Tl2HfCl4Br2 (C2/m)

Tl2HfCl4Br2 was built from Cs2HfCl4Br2 (C2/m) by replacing Cs by Tl.

Method
The geometry is from HSE06 (VASP, 450 eV cutoff) under symmetry constraints. Values from r2SCAN (VASP) and the machine-learned potential PET-OMat-S follow a separate relaxation.

Computing times, on virtual CPUs of a shared Intel Xeon server
Method | k-points | One run
HSE06 (VASP) | 3×3×3 | not given
r2SCAN (VASP) | 4×4×4 | not given
rSCAN (VASP) | 4×4×4 | not given
TASK (GPAW) | 4×4×4 | 12 min on 4 CPUs
r2SCAN0 (VASP) | 2×2×2 | not given
PET-OMat-S | n/a | under 1 s on 1 CPU
One run is the wall time to compute the 9-atom cell from scratch, at fixed geometry with those k-points, plus any analysis of its bands, orbitals and charges, which differs between methods. Semilocal runs correct the energies, forces and stresses of HSE06 (VASP) for a coarse k-mesh, and a single run's time leaves them out.

An atom moved by 1.3 Å as the cell relaxed, so its bonds may not be those that it was built with. The cell's proportions changed by 96% as it relaxed. Spin-orbit coupling is left out of the properties listed below, though the crystal holds Tl. The formation energy's elemental references include the Br2 molecule. The HSE06 k-mesh is coarse, which can put its gap about 0.05 eV off.

Structure
{"space_group": "C2/m (No. 12)", "abc_angstrom": [12.916, 7.211, 7.505], "angles": [90, 124.37, 90], "sites": [["Cl", "8j", 0.4639, 0.2618, 0.1896], ["Br", "4i", 0.2401, 0, 0.3079], ["Tl", "4i", 0.751, 0, 0.2307], ["Hf", "2a", 0, 0, 0]]}

Hf has 2 Br at 2.62 and 4 Cl at 2.44 Å; Tl has 3 Br at 3.40 to 3.67 and 4 Cl at 3.37 to 3.40 Å.

Properties
Property | HSE06 | r2SCAN | PET-OMat-S
Band gap (eV) | 4.66 | 3.88 | n/a
Formation energy (eV/atom) | −1.567 | −1.694 | −1.616
Volume per atom (Å³) | 32.05 | 29.83 | 33.37
Harmonic-mean electron mass (m_e) | n/a | 1.645 | n/a
Harmonic-mean hole mass (m_e) | 1.48 | 1.43 | n/a

In HSE06 the gap is indirect; the conduction edge is mainly Hf d. Local-orbital LDA in the program SIESTA disagrees on the volume per atom, giving 26.17 Å³.

Stability
At 0 K, PET-OMat-S finds a vibration that is very soft or unstable.